Crystal record: Ca2LaNbO6 (Fm-3m)

Ca2LaNbO6 was modelled from Ba2LaNbO6 (Fm-3m) by replacing Ba by Ca.

Method
PBEsol: plane-wave DFT (our DFT code), gave the structure
HSE06@PBE: hybrid DFT (GPAW), at the PBEsol geometry
SevenNet-l3i5: machine-learned potential, relaxed for itself
r2SCAN: meta-GGA DFT (VASP), at the PBEsol geometry

Computing times, on virtual CPUs of a shared Intel Xeon (Granite Rapids) server
Method | k-points | One run
PBEsol (our DFT code) | 5×5×5 | 9.5 s on 1 CPU
r2SCAN (VASP) | 5×5×5 | not given
HSE06@PBE (GPAW) | 3×3×3 | not given
SevenNet-l3i5 | n/a | under 1 s on 1 CPU
One run is the wall time to compute the 10-atom cell from scratch, at fixed geometry with those k-points, plus any analysis of its bands, orbitals and charges, which differs between methods.

A machine-learned potential finds that this structure, once disturbed, distorts and gains at least 300 meV per atom. The HSE06@PBE k-mesh misses a band edge, which was reached by a step of 0.29 eV along the PBEsol bands.

Structure
The crystal is cubic, Fm-3m (No. 225), with a = 8.513 Å. Its sites are O 24e (0, 0, 0.269); Nb 4b (0, 0, 1/2); Ca 8c (1/4, 1/4, 1/4); La 4a (0, 0, 0). La has 6 O at 2.29 Å; Nb has 6 O at 1.97 Å.

Properties
Property | Method and value
Band gap (eV) | PBEsol gives 2.97, HSE06@PBE gives 4.57, r2SCAN gives 3.46
Formation energy (eV/atom) | PBEsol gives −2.778, SevenNet-l3i5 gives −2.697
Volume per atom (Å³) | PBEsol gives 15.42, SevenNet-l3i5 gives 16.07
Harmonic-mean electron mass (m_e) | PBEsol gives 0.572
Highest TO phonon at Γ (cm⁻¹) | PBEsol gives 855, SevenNet-l3i5 gives 826

In PBEsol the valence edge is mainly O p; the conduction edge is mainly Nb d.

Stability
At 0 K, PBEsol finds it unstable, with imaginary vibration at the zone centre (down to 248i cm⁻¹).